Hg3As2BrCl (P1)

Hg3As2BrCl was modelled from Hg3As2Cl2 (P-1) by replacing 50% of the Cl by Br in an ordered pattern.

How was it computed?
HSE06+D3: hybrid DFT (VASP), gave the structure
G0W0@HSE06: many-body GW (VASP), at the HSE06+D3 geometry

Computing times, on virtual CPUs of a shared AMD EPYC server
Method | k-points | One run
HSE06+D3 (VASP) | 3×3×2 | not given
r2SCAN+D3(BJ) (our DFT code) | 6×6×3 | 2 min on 1 CPU
r2SCAN+D3(BJ)-ATM+SOC (our DFT code) | 6×6×3 | 2.7 min on 2 CPUs
G0W0@HSE06 (VASP) | 2×3×1 | not given
QSGW (VASP) | 2×3×1 | not given
One run is the wall time to compute the 7-atom cell from scratch, at fixed geometry with those k-points, plus any analysis of its bands, orbitals and charges, which differs between methods. Semilocal runs correct the energies, forces and stresses of HSE06+D3 (VASP) for a coarse k-mesh, and a single run's time leaves them out.

The G0W0@HSE06 k-mesh misses a band edge, which was reached by a step of 0.30 eV along the r2SCAN+D3(BJ) bands. Spin-orbit coupling is left out of the properties listed below, though the crystal holds Hg. HSE06+D3 (VASP): In tests on layered crystals, this functional mostly had a layer's own lattice within 1%, but put the layers 2 to 3% too far apart. The HSE06+D3 k-mesh is coarse, which can put its gap about 0.1 eV off.

Where are the atoms?
The crystal is triclinic (P1). Its primitive cell in extended XYZ format, in Å:
7
Lattice="6.1819 -1.1474 -0.5975 -3.5779 4.758 0.7069 -0.7107 -1.2985 8.338" pbc="T T T"
Br -0.452 1.738 5.466
Cl 2.369 0.55 3.053
As -0.581 2.449 0.501
As 2.461 -0.128 7.915
Hg -0.707 -1.295 8.334
Hg -0.647 2.079 2.959
Hg 2.526 0.245 5.452

What does the calculation predict?
Method | Band gap (eV) | Volume per atom (Å³)
HSE06+D3 | 1.35 | 30.35
G0W0@HSE06 | 1.58 | n/a

In HSE06+D3 the gap is indirect. QSGW tends to overestimate gaps. The self-consistent QSGW in the program VASP gives a band gap of 1.72 eV. Local-orbital LDA in the program CP2K disagrees on the band gap, giving 0.35 eV. rVV10 in our DFT code disagrees on the band gap, giving 0.48 eV. The machine-learned potential MACE-MPA-0+D3(BJ) has no result, as it relaxes the crystal to another structure.

What is known of its stability?
At 0 K, HSE06+D3 finds no imaginary vibration at the zone centre.